Relaxed structures: Cu7P

One point defect at a time was put into Cu7P: P vacancy; P-on-Cu antisite (next to 10 Cu and 2 P); H interstitial. The perfect cell has 32 atoms. Its lattice was held, and the atoms relaxed.

Cu7P (Fm-3m), relaxed in PBEsol:
{"group": "Fm-3m", "cell": {"a": 7.151}, "sites": [["Cu", "4a", 0, 0, 0], ["Cu", "24d", 0, 0.25, 0.25], ["P", "4b", 0, 0, 0.5]]}

A neutral P vacancy in Cu7P (Fm-3m), 32-atom cell, relaxed in r2SCAN:
{"group": "Pm-3m", "cell": {"a": 7.185}, "sites": [["Cu", "1a", 0, 0, 0], ["Cu", "3c", 0, 0.5, 0.5], ["Cu", "12i", 0, 0.2507, 0.2507], ["Cu", "12j", 0.2529, 0.2529, 0.5], ["P", "3d", 0, 0, 0.5]]}

A neutral P vacancy in Cu7P (Fm-3m), 32-atom cell, relaxed in PBEsol:
{"group": "Pm-3m", "cell": {"a": 7.151}, "sites": [["Cu", "1a", 0, 0, 0], ["Cu", "3c", 0, 0.5, 0.5], ["Cu", "12i", 0, 0.2507, 0.2507], ["Cu", "12j", 0.2526, 0.2526, 0.5], ["P", "3d", 0, 0, 0.5]]}

A neutral P-on-Cu antisite (next to 10 Cu and 2 P) in Cu7P (Fm-3m), 32-atom cell, relaxed in r2SCAN:
{"group": "Cmmm", "cell": {"a": 10.161, "b": 10.161, "c": 7.185}, "sites": [["Cu", "2a", 0, 0, 0], ["Cu", "2c", 0, 0.5, 0.5], ["Cu", "2d", 0, 0, 0.5], ["Cu", "4e", 0.25, 0.25, 0], ["Cu", "4f", 0.25, 0.25, 0.5], ["Cu", "4h", 0.2492, 0, 0.5], ["Cu", "4i", 0, 0.2545, 0], ["Cu", "16r", 0.1238, 0.1267, 0.2519], ["Cu", "16r", 0.1269, 0.3762, 0.2479], ["P", "2b", 0, 0.5, 0], ["P", "4g", 0.2334, 0, 0], ["P", "4j", 0, 0.259, 0.5]]}

A neutral P-on-Cu antisite (next to 10 Cu and 2 P) in Cu7P (Fm-3m), 32-atom cell, relaxed in PBEsol:
{"group": "Cmmm", "cell": {"a": 10.113, "b": 10.113, "c": 7.151}, "sites": [["Cu", "2a", 0, 0, 0], ["Cu", "2c", 0, 0.5, 0.5], ["Cu", "2d", 0, 0, 0.5], ["Cu", "4e", 0.25, 0.25, 0], ["Cu", "4f", 0.25, 0.25, 0.5], ["Cu", "4h", 0.2495, 0, 0.5], ["Cu", "4i", 0, 0.2543, 0], ["Cu", "16r", 0.1239, 0.1266, 0.2516], ["Cu", "16r", 0.1264, 0.3762, 0.248], ["P", "2b", 0, 0.5, 0], ["P", "4g", 0.235, 0, 0], ["P", "4j", 0, 0.2565, 0.5]]}

A neutral H interstitial in Cu7P (Fm-3m), 32-atom cell, relaxed in r2SCAN:
{"group": "P-43m", "cell": {"a": 7.185}, "sites": [["Cu", "4e", 0.2508, 0.2508, 0.2508], ["Cu", "6f", 0, 0, 0.2519], ["Cu", "6g", 0.2445, 0.5, 0.5], ["Cu", "12h", 0, 0.2507, 0.5], ["H", "1b", 0.5, 0.5, 0.5], ["P", "4e", 0.2362, 0.2362, 0.7638]]}

A neutral H interstitial in Cu7P (Fm-3m), 32-atom cell, relaxed in PBEsol:
{"group": "P-43m", "cell": {"a": 7.151}, "sites": [["Cu", "4e", 0.2503, 0.2503, 0.2503], ["Cu", "6f", 0, 0, 0.251], ["Cu", "6g", 0.2445, 0.5, 0.5], ["Cu", "12h", 0, 0.25, 0.5], ["H", "1b", 0.5, 0.5, 0.5], ["P", "4e", 0.2408, 0.2408, 0.7592]]}
